Relaxed structures: MgCd4S5

In MgCd4S5, every Cd atom was replaced by Zn, Hg or Pb. Each began in the structure of MgCd4S5, and the atoms and the lattice relaxed within its symmetry.

MgCd4S5 (R3m), relaxed in r2SCAN+rVV10 (our DFT code):
{"group": "R3m", "cell": {"a": 4.108, "c": 50.325}, "sites": [["Cd", "3a", 0, 0, 0.201], ["Cd", "3a", 0, 0, 0.3993], ["Cd", "3a", 0, 0, 0.6021], ["Cd", "3a", 0, 0, 0.8001], ["Mg", "3a", 0, 0, 0.0001], ["S", "3a", 0, 0, 0.0486], ["S", "3a", 0, 0, 0.2513], ["S", "3a", 0, 0, 0.4496], ["S", "3a", 0, 0, 0.6525], ["S", "3a", 0, 0, 0.8504]]}

MgCd4S5 (R3m), relaxed in mBEEF (VASP):
{"group": "R3m", "cell": {"a": 4.142, "c": 50.745}, "sites": [["Cd", "3a", 0, 0, 0.2], ["Cd", "3a", 0, 0, 0.3976], ["Cd", "3a", 0, 0, 0.601], ["Cd", "3a", 0, 0, 0.7989], ["Mg", "3a", 0, 0, 0.9998], ["S", "3a", 0, 0, 0.1496], ["S", "3a", 0, 0, 0.3472], ["S", "3a", 0, 0, 0.5507], ["S", "3a", 0, 0, 0.7485], ["S", "3a", 0, 0, 0.9518]]}

MgCd4S5 (R3m), relaxed in LDA (SIESTA):
{"group": "R3m", "cell": {"a": 4.075, "c": 49.761}, "sites": [["Cd", "3a", 0, 0, 0.2009], ["Cd", "3a", 0, 0, 0.3995], ["Cd", "3a", 0, 0, 0.6017], ["Cd", "3a", 0, 0, 0.8002], ["Mg", "3a", 0, 0, 0], ["S", "3a", 0, 0, 0.049], ["S", "3a", 0, 0, 0.2512], ["S", "3a", 0, 0, 0.4498], ["S", "3a", 0, 0, 0.6522], ["S", "3a", 0, 0, 0.8505]]}

MgZn4S5 (R3m), relaxed in r2SCAN+rVV10 (our DFT code):
{"group": "R3m", "cell": {"a": 3.832, "c": 47.069}, "sites": [["Mg", "3a", 0, 0, 0.9994], ["S", "3a", 0, 0, 0.1495], ["S", "3a", 0, 0, 0.3518], ["S", "3a", 0, 0, 0.5483], ["S", "3a", 0, 0, 0.7507], ["S", "3a", 0, 0, 0.9474], ["Zn", "3a", 0, 0, 0.1989], ["Zn", "3a", 0, 0, 0.4012], ["Zn", "3a", 0, 0, 0.5976], ["Zn", "3a", 0, 0, 0.8001]]}

MgZn4S5 (R3m), relaxed in HSE06 (our DFT code):
{"group": "R3m", "cell": {"a": 3.867, "c": 47.46}, "sites": [["Mg", "3a", 0, 0, 0.9995], ["S", "3a", 0, 0, 0.1495], ["S", "3a", 0, 0, 0.3515], ["S", "3a", 0, 0, 0.5485], ["S", "3a", 0, 0, 0.7505], ["S", "3a", 0, 0, 0.9477], ["Zn", "3a", 0, 0, 0.199], ["Zn", "3a", 0, 0, 0.401], ["Zn", "3a", 0, 0, 0.5979], ["Zn", "3a", 0, 0, 0.8]]}

MgZn4S5 (R3m), relaxed in LDA (SIESTA):
{"group": "R3m", "cell": {"a": 3.812, "c": 46.897}, "sites": [["Mg", "3a", 0, 0, 0.0007], ["S", "3a", 0, 0, 0.0528], ["S", "3a", 0, 0, 0.2492], ["S", "3a", 0, 0, 0.4518], ["S", "3a", 0, 0, 0.6479], ["S", "3a", 0, 0, 0.8505], ["Zn", "3a", 0, 0, 0.1998], ["Zn", "3a", 0, 0, 0.4026], ["Zn", "3a", 0, 0, 0.5985], ["Zn", "3a", 0, 0, 0.8012]]}

MgHg4S5 (R3m), relaxed in r2SCAN+rVV10 (our DFT code):
{"group": "R3m", "cell": {"a": 4.137, "c": 50.514}, "sites": [["Hg", "3a", 0, 0, 0.2001], ["Hg", "3a", 0, 0, 0.3974], ["Hg", "3a", 0, 0, 0.6011], ["Hg", "3a", 0, 0, 0.7989], ["Mg", "3a", 0, 0, 0.0002], ["S", "3a", 0, 0, 0.1496], ["S", "3a", 0, 0, 0.3467], ["S", "3a", 0, 0, 0.5508], ["S", "3a", 0, 0, 0.7484], ["S", "3a", 0, 0, 0.9518]]}

MgHg4S5 (R3m), relaxed in mBEEF (VASP):
{"group": "R3m", "cell": {"a": 4.164, "c": 50.824}, "sites": [["Hg", "3a", 0, 0, 0.2002], ["Hg", "3a", 0, 0, 0.3973], ["Hg", "3a", 0, 0, 0.6013], ["Hg", "3a", 0, 0, 0.7989], ["Mg", "3a", 0, 0, 0.0001], ["S", "3a", 0, 0, 0.1496], ["S", "3a", 0, 0, 0.3466], ["S", "3a", 0, 0, 0.5508], ["S", "3a", 0, 0, 0.7483], ["S", "3a", 0, 0, 0.9519]]}

MgHg4S5 (R3m), relaxed in HSE06 (our DFT code):
{"group": "R3m", "cell": {"a": 4.157, "c": 50.708}, "sites": [["Hg", "3a", 0, 0, 0.2011], ["Hg", "3a", 0, 0, 0.3988], ["Hg", "3a", 0, 0, 0.6025], ["Hg", "3a", 0, 0, 0.7999], ["Mg", "3a", 0, 0, 0.9999], ["S", "3a", 0, 0, 0.0483], ["S", "3a", 0, 0, 0.2516], ["S", "3a", 0, 0, 0.4493], ["S", "3a", 0, 0, 0.6531], ["S", "3a", 0, 0, 0.8504]]}

MgHg4S5 (R3m), relaxed in LDA (SIESTA):
{"group": "R3m", "cell": {"a": 4.122, "c": 50.085}, "sites": [["Hg", "3a", 0, 0, 0.201], ["Hg", "3a", 0, 0, 0.3988], ["Hg", "3a", 0, 0, 0.6025], ["Hg", "3a", 0, 0, 0.7998], ["Mg", "3a", 0, 0, 0.9997], ["S", "3a", 0, 0, 0.0485], ["S", "3a", 0, 0, 0.2516], ["S", "3a", 0, 0, 0.4493], ["S", "3a", 0, 0, 0.6533], ["S", "3a", 0, 0, 0.8505]]}

MgPb4S5 (R3m), unstable to distortion according to a learned potential, relaxed in PBEsol (our DFT code):
{"group": "R3m", "cell": {"a": 4.08, "c": 64.036}, "sites": [["Mg", "3a", 0, 0, 0.0011], ["Pb", "3a", 0, 0, 0.2041], ["Pb", "3a", 0, 0, 0.3959], ["Pb", "3a", 0, 0, 0.6081], ["Pb", "3a", 0, 0, 0.8001], ["S", "3a", 0, 0, 0.041], ["S", "3a", 0, 0, 0.2528], ["S", "3a", 0, 0, 0.4449], ["S", "3a", 0, 0, 0.6581], ["S", "3a", 0, 0, 0.8489]]}

MgPb4S5 (R3m), unstable to distortion according to a learned potential, relaxed in r2SCAN+rVV10 (our DFT code):
{"group": "R3m", "cell": {"a": 4.044, "c": 65.614}, "sites": [["Mg", "3a", 0, 0, 0.9988], ["Pb", "3a", 0, 0, 0.2002], ["Pb", "3a", 0, 0, 0.3917], ["Pb", "3a", 0, 0, 0.6046], ["Pb", "3a", 0, 0, 0.7959], ["S", "3a", 0, 0, 0.151], ["S", "3a", 0, 0, 0.3413], ["S", "3a", 0, 0, 0.5553], ["S", "3a", 0, 0, 0.7468], ["S", "3a", 0, 0, 0.9595]]}

MgPb4S5 (R3m), unstable to distortion according to a learned potential, relaxed in mBEEF (VASP):
{"group": "R3m", "cell": {"a": 4.13, "c": 65.381}, "sites": [["Mg", "3a", 0, 0, 0.0011], ["Pb", "3a", 0, 0, 0.2037], ["Pb", "3a", 0, 0, 0.3948], ["Pb", "3a", 0, 0, 0.608], ["Pb", "3a", 0, 0, 0.7993], ["S", "3a", 0, 0, 0.0408], ["S", "3a", 0, 0, 0.2537], ["S", "3a", 0, 0, 0.4451], ["S", "3a", 0, 0, 0.6593], ["S", "3a", 0, 0, 0.8494]]}

MgPb4S5 (R3m), unstable to distortion according to a learned potential, relaxed in HSE06 (our DFT code):
{"group": "R3m", "cell": {"a": 4.096, "c": 66.223}, "sites": [["Mg", "3a", 0, 0, 0.0012], ["Pb", "3a", 0, 0, 0.2036], ["Pb", "3a", 0, 0, 0.3947], ["Pb", "3a", 0, 0, 0.608], ["Pb", "3a", 0, 0, 0.7993], ["S", "3a", 0, 0, 0.0408], ["S", "3a", 0, 0, 0.2537], ["S", "3a", 0, 0, 0.445], ["S", "3a", 0, 0, 0.6593], ["S", "3a", 0, 0, 0.8494]]}

MgPb4S5 (R3m), unstable to distortion according to a learned potential, relaxed in LDA (SIESTA):
{"group": "R3m", "cell": {"a": 4.087, "c": 63.054}, "sites": [["Mg", "3a", 0, 0, 0.9991], ["Pb", "3a", 0, 0, 0.1995], ["Pb", "3a", 0, 0, 0.3917], ["Pb", "3a", 0, 0, 0.6036], ["Pb", "3a", 0, 0, 0.7955], ["S", "3a", 0, 0, 0.1514], ["S", "3a", 0, 0, 0.3424], ["S", "3a", 0, 0, 0.5553], ["S", "3a", 0, 0, 0.7475], ["S", "3a", 0, 0, 0.959]]}

MgZn4S5 (R3m), held on the lattice of MgCd4S5, relaxed in r2SCAN (our DFT code):
{"group": "R3m", "cell": {"a": 4.126, "c": 50.53}, "sites": [["Mg", "3a", 0, 0, 0.0002], ["S", "3a", 0, 0, 0.1495], ["S", "3a", 0, 0, 0.3519], ["S", "3a", 0, 0, 0.5482], ["S", "3a", 0, 0, 0.7507], ["S", "3a", 0, 0, 0.9473], ["Zn", "3a", 0, 0, 0.1987], ["Zn", "3a", 0, 0, 0.4011], ["Zn", "3a", 0, 0, 0.5973], ["Zn", "3a", 0, 0, 0.7999]]}

MgZn4S5 (R3m), held on the lattice of MgCd4S5, relaxed in PBEsol (our DFT code):
{"group": "R3m", "cell": {"a": 4.097, "c": 50.076}, "sites": [["Mg", "3a", 0, 0, 0.0002], ["S", "3a", 0, 0, 0.1495], ["S", "3a", 0, 0, 0.3523], ["S", "3a", 0, 0, 0.5481], ["S", "3a", 0, 0, 0.7509], ["S", "3a", 0, 0, 0.947], ["Zn", "3a", 0, 0, 0.1986], ["Zn", "3a", 0, 0, 0.4014], ["Zn", "3a", 0, 0, 0.5971], ["Zn", "3a", 0, 0, 0.8]]}

MgZn4S5 (R3m), held on the lattice of MgCd4S5, relaxed in r2SCAN+rVV10 (our DFT code):
{"group": "R3m", "cell": {"a": 4.108, "c": 50.323}, "sites": [["Mg", "3a", 0, 0, 0.0002], ["S", "3a", 0, 0, 0.1495], ["S", "3a", 0, 0, 0.352], ["S", "3a", 0, 0, 0.5482], ["S", "3a", 0, 0, 0.7508], ["S", "3a", 0, 0, 0.9473], ["Zn", "3a", 0, 0, 0.1987], ["Zn", "3a", 0, 0, 0.4012], ["Zn", "3a", 0, 0, 0.5973], ["Zn", "3a", 0, 0, 0.8]]}

MgZn4S5 (R3m), held on the lattice of MgCd4S5, relaxed in HSE06 (our DFT code):
{"group": "R3m", "cell": {"a": 4.132, "c": 50.573}, "sites": [["Mg", "3a", 0, 0, 0.0001], ["S", "3a", 0, 0, 0.1495], ["S", "3a", 0, 0, 0.3516], ["S", "3a", 0, 0, 0.5484], ["S", "3a", 0, 0, 0.7505], ["S", "3a", 0, 0, 0.9476], ["Zn", "3a", 0, 0, 0.1988], ["Zn", "3a", 0, 0, 0.4009], ["Zn", "3a", 0, 0, 0.5977], ["Zn", "3a", 0, 0, 0.7999]]}

MgZn4S5 (R3m), held on the lattice of MgCd4S5, relaxed in LDA (SIESTA):
{"group": "R3m", "cell": {"a": 4.075, "c": 49.762}, "sites": [["Mg", "3a", 0, 0, 0.9999], ["S", "3a", 0, 0, 0.053], ["S", "3a", 0, 0, 0.2491], ["S", "3a", 0, 0, 0.4521], ["S", "3a", 0, 0, 0.6477], ["S", "3a", 0, 0, 0.8505], ["Zn", "3a", 0, 0, 0.1999], ["Zn", "3a", 0, 0, 0.403], ["Zn", "3a", 0, 0, 0.5984], ["Zn", "3a", 0, 0, 0.8014]]}
